Computed properties of PbB2HfO6 (R-3)

The starting structure is a calculated one from the Alexandria database (agm002361521).

Structure relaxed by HSE06 in our DFT code. Relaxed separately: r2SCAN (our DFT code), the machine-learned potential MACE-MPA-0 and r2SCAN+rVV10 (VASP).

Computing times, on virtual CPUs of a shared AMD EPYC server
Method | k-points | One run
HSE06 (our DFT code) | 6×6×6 | 31 s on 4 CPUs
r2SCAN (our DFT code) | 6×6×6 | 39 s on 1 CPU
r2SCAN+rVV10 (VASP) | 6×6×6 | not given
MS-B86bl (VASP) | 6×6×6 | not given
DD-RSH-CAM (VASP) | 3×3×3 | not given
MACE-MPA-0 | n/a | under 1 s on 1 CPU
One run is the wall time to compute the 10-atom cell from scratch, at fixed geometry with those k-points, plus any analysis of its bands, orbitals and charges, which differs between methods. One run of DD-RSH-CAM (VASP) leaves out the run for its permittivity.

Spin-orbit coupling is left out of the properties listed below, though the crystal holds Pb.

The crystal is trigonal (R-3). Its primitive cell in POSCAR format:
PbB2HfO6
1.0
2.526 4.3752 0
-2.526 4.3752 0
0 -2.9168 5.6102
B O Hf Pb
2 6 1 1
Direct
0.7615 0.7615 0.2845
0.2385 0.2385 0.7155
0.5244 0.6998 0.2812
0.4756 0.3002 0.7188
0.6998 0.057 0.2812
0.3002 0.943 0.7188
0.057 0.5244 0.2812
0.943 0.4756 0.7188
0.5 0.5 0.5
0 0 0

Hf has 6 O at 2.08 Å; B has 3 O at 1.37 Å; Pb has 6 O at 2.62 Å.

Property | HSE06 | r2SCAN | MACE-MPA-0 | r2SCAN+rVV10
Band gap (eV) | 5.61 | 4.71 | n/a | 4.63
Formation energy (eV/atom) | −2.610 | −2.733 | −2.726 | −2.843
Volume per atom (Å³) | 12.40 | 12.30 | 12.63 | 12.00
Bulk modulus (GPa) | n/a | n/a | 105 | n/a
Harmonic-mean electron mass (m_e) | n/a | 0.700 | n/a | 0.690
Harmonic-mean hole mass (m_e) | n/a | 1.68 | n/a | 1.61
Shear modulus (GPa) | n/a | n/a | 46 | n/a

In HSE06 the gap is indirect.

At 0 K, HSE06 finds no imaginary vibration at the zone centre.